Relaxed structures: KReBr6

In KReBr6, every Re atom was replaced by Mn or Tc. Each began in the structure of KReBr6, and the atoms and the lattice relaxed within its symmetry.

KReBr6 (R-3), spin-polarized, relaxed in PBEsol (VASP):
{"group": "R-3", "cell": {"a": 6.886, "c": 18.651}, "sites": [["Br", "18f", 0.0065, 0.4211, 0.0913], ["K", "3a", 0, 0, 0], ["Re", "3b", 0, 0, 0.5]]}

KMnBr6 (R-3), spin-polarized, unstable to distortion according to a learned potential, relaxed in PBEsol (VASP):
{"group": "R-3", "cell": {"a": 6.871, "c": 18.125}, "sites": [["Br", "18f", 0.0079, 0.4525, 0.0908], ["K", "3a", 0, 0, 0], ["Mn", "3b", 0, 0, 0.5]]}

KTcBr6 (R-3), unstable to distortion according to a learned potential, relaxed in PBEsol (VASP):
{"group": "R-3", "cell": {"a": 6.801, "c": 18.318}, "sites": [["Br", "18f", 0.0007, 0.5752, 0.0905], ["K", "3a", 0, 0, 0], ["Tc", "3b", 0, 0, 0.5]]}

KMnBr6 (R-3), held on the lattice of KReBr6, spin-polarized, relaxed in r2SCAN (VASP):
{"group": "R-3", "cell": {"a": 6.986, "c": 18.97}, "sites": [["Br", "18f", 0.0145, 0.5749, 0.0927], ["K", "3a", 0, 0, 0], ["Mn", "3b", 0, 0, 0.5]]}

KMnBr6 (R-3), held on the lattice of KReBr6, spin-polarized, relaxed in PBEsol (VASP):
{"group": "R-3", "cell": {"a": 6.886, "c": 18.651}, "sites": [["Br", "18f", 0.0081, 0.5457, 0.092], ["K", "3a", 0, 0, 0], ["Mn", "3b", 0, 0, 0.5]]}
